Computed properties of In4PAs3 (P3m1)

In4PAs3 was derived from Ga4PAs3 (P3m1; itself made from GaAs by substitution) by replacing Ga by In.

How was it computed?
VASP relaxed the cell in PBE, with PBE PAW potentials (P, As, In_d), a 450 eV cutoff, Gaussian smearing of 0.02 eV. That geometry also served for r2SCAN (GPAW). A copy was also relaxed with the machine-learned potential SevenNet-0 and LDA (GPAW).

Computing times, on virtual CPUs of a shared server
Method | k-points | One run
PBE (VASP) | 7×7×2 | not given
LDA (GPAW) | 7×7×2 | 93 s on 2 CPUs
r2SCAN (GPAW) | 7×7×2 | 1.7 min on 6 CPUs
SevenNet-0 | n/a | under 1 s on 1 CPU
One run is the wall time to compute the 8-atom cell from scratch, at fixed geometry with those k-points, plus any analysis of its bands, orbitals and charges, which differs between methods.

The formation energy's elemental references include orthorhombic P.

Where are the atoms?
The crystal is trigonal (P3m1). Its primitive cell in POSCAR format:
In4PAs3
1.0
2.161 -3.743 0
-4.3221 0 0
0 0 -14.2066
P In As
1 4 3
Direct
0.3333 0.6667 0.8121
0.3333 0.6667 0.5019
0.6667 0.3333 0.7555
0.3333 0.6667 0.9945
0.6667 0.3333 0.2483
0.6667 0.3333 0.5668
0.3333 0.6667 0.3133
0.6667 0.3333 0.0597

What does the calculation predict?
Property | PBE | SevenNet-0 | r2SCAN | LDA
Band gap (eV) | 0.00 | n/a | 0.11 | 0.00
Formation energy (eV/atom) | −0.226 | −0.220 | n/a | −0.203
Volume per atom (Å³) | 28.73 | 28.68 | n/a | 26.57
Bulk modulus (GPa) | 51 | 44 | n/a | n/a
Highest TO phonon at Γ (cm⁻¹) | 297 | 292 | n/a | n/a

It has no band gap in PBE.

What is known of its stability?
At 0 K, PBE finds no imaginary vibration at the zone centre.